Computed properties of CaTiPt2Ge (I-4m2)

This crystal was built from CaTiIr2Ge (I-4m2) by replacing Ir by Pt.

Method
Our DFT code relaxed the cell in r2SCAN, with our DFT code's soft PAW datasets, plane waves to 500 eV, Gaussian smearing of 0.1 eV. A copy was also relaxed with the hybrid HSE06 (our DFT code).

Computing times, on virtual CPUs of a shared AMD EPYC server
Method | k-points | One run
r2SCAN (our DFT code) | 9×9×9 | 39 s on 1 CPU
revTPSS (VASP) | 9×9×9 | not given
HSE06 (our DFT code) | 7×7×7 | 49 s on 4 CPUs
HISS (our DFT code) | 7×7×7 | 53 s on 4 CPUs
PBEsol+DMFT (w2dynamics) | 10×10×10 | not given
One run is the wall time to compute the 5-atom cell from scratch, at fixed geometry with those k-points, plus any analysis of its bands, orbitals and charges, which differs between methods. DMFT's k-points and times are for primitive cells, which can have fewer atoms, and one run covers its bands and all the iterations of its loop.

The plasma energy is the unscreened one, from the bands' slopes on the Fermi surface, which was sampled on a fine grid of its own, and not on the k-mesh. It is not the plasmon's energy, which is shifted by transitions between bands. Among metals that have been measured, Drude fits to optical data mostly come within 10% of such values for simple and noble metals. They are up to about 40% lower for transition metals and their compounds, and lower still for strongly correlated ones. The mean over directions is a root mean square. Spin-orbit coupling can matter with Pt: in tests on metals with 5d elements, it lowered the plasma energy by 5% typically and 17% at most. The resistivity is only the part that phonons cause in a perfect, ordered crystal, by the Boltzmann equation with harmonic phonons and no thermal expansion. In tests, half of 74 compounds measured 1.1 to 2 times r2SCAN's value, or 1.2 to 2.1 times PBEsol's, in part from their defects. A quarter measured more, carbides often several times as much, and a few about a third less than was computed. Spin-orbit coupling is left out, and can matter with Pt: in tests with Ta, W, Re, Ir and Pt, leaving it out put the resistivity 4 to 36% low. The mean over directions is the inverse of the mean conductivity, and is near a polycrystal's value. HSE06 tends to make a metal's bands too wide and its moments too large, so a GGA is often nearer to measurement.

Properties
Formation energy (eV/atom): r2SCAN gives −0.912, HSE06 gives −0.900
Volume per atom (Å³): r2SCAN gives 18.98, HSE06 gives 18.94
Resistivity from phonons at 300 K (mean over directions), in μΩ cm: r2SCAN gives 47.9
Drude plasma energy (mean over directions), in eV: r2SCAN gives 3.41

It has no band gap in r2SCAN. It has none in HSE06 or HISS either. Dynamical mean-field theory (PBEsol+DMFT in w2dynamics; U = 3.7 eV and J = 0.57 eV on Ti d) describes the paramagnet at 600 K. Such results depend on U and J. The paramagnet is a Fermi liquid. It has a mass enhancement of 1.1 and no large unscreened d moment.

Stability
At 0 K, r2SCAN finds no imaginary vibration in a supercell of 320 atoms.

Structure
The crystal is tetragonal (I-4m2). Its primitive cell in extended XYZ format, in Å:
5
Lattice="0 -4.0495 0 -4.0495 0 0 2.0247 -2.0247 -5.7887" pbc="T T T"
Ca 0 0 0
Ti 0 -2.025 -2.894
Ge -2.025 -4.049 -2.894
Pt -2.025 -2.025 -1.304
Pt 0 -4.049 -4.485